Computed properties of Be2In4SiGeN8 (Amm2)

Be2In4SiGeN8 was derived from BeAl2SiN4 (I-42m) by replacing Al by In, then replacing 50% of the Si by Ge in an ordered pattern.

VASP relaxed the cell in HSE06, with PBE PAW potentials (Be, N, Si, Ge_d, In_d), a 520 eV cutoff, Gaussian smearing of 0.02 eV, 25% exact exchange screened at 0.2 1/Å, and energies, forces and stresses corrected to twice the k-points along each axis by r2SCAN's change. A copy was also relaxed with r2SCAN (VASP) and the machine-learned potential SevenNet-0.

Computing times, on virtual CPUs of a shared Intel Xeon server
Method | k-points | One run
HSE06 (VASP) | 3×3×3 | 7.7 min on 16 CPUs
r2SCAN (VASP) | 5×5×4 | 4.2 min on 2 CPUs
r2SCAN+D3(BJ) (VASP) | 5×5×4 | 4.3 min on 2 CPUs
DD-RSH-CAM (VASP) | 3×3×2 | 3.5 min on 16 CPUs
SevenNet-0 | n/a | under 1 s on 1 CPU
One run is the wall time to compute the 16-atom cell from scratch, at fixed geometry with those k-points, plus any analysis of its bands, orbitals and charges, which differs between methods. One run of DD-RSH-CAM (VASP) leaves out the run for its permittivity. Semilocal runs correct the energies, forces and stresses of HSE06 (VASP) for a coarse k-mesh, and a single run's time leaves them out.

The HSE06 k-mesh is coarse, which can put its gap about 0.05 eV off.

Property | Method and value
Band gap (eV) | HSE06 gives 2.27, r2SCAN gives 1.43
Formation energy (eV/atom) | HSE06 gives −0.326, r2SCAN gives −0.446, SevenNet-0 gives −0.299
Volume per atom (Å³) | HSE06 gives 11.86, r2SCAN gives 11.97, SevenNet-0 gives 12.30
Bulk modulus (GPa) | SevenNet-0 gives 149
Harmonic-mean electron mass (m_e) | HSE06 gives 0.214, r2SCAN gives 0.184
Harmonic-mean hole mass (m_e) | HSE06 gives 0.44, r2SCAN gives 0.39

In HSE06 the gap is direct in this ordered cell; the valence edge is mainly N p; the conduction edge is mainly N s and In s.

At 0 K, SevenNet-0 finds no imaginary vibration at the zone centre.

Orthorhombic, Amm2 (No. 38), with a = 6.395 Å, b = 6.391 Å, c = 9.285 Å
Be 2a (0, 0, 0.997), 2b (1/2, 0, 0.503)
N 4d (0, 0.254, 0.397), 4e (1/2, 0.260, 0.403), 4c (0.260, 0, 0.099), 4c (0.254, 0, 0.601)
In 8f (0.254, 0.250, 0.250)
Ge 2a (0, 0, 0.500)
Si 2b (1/2, 0, 0.001)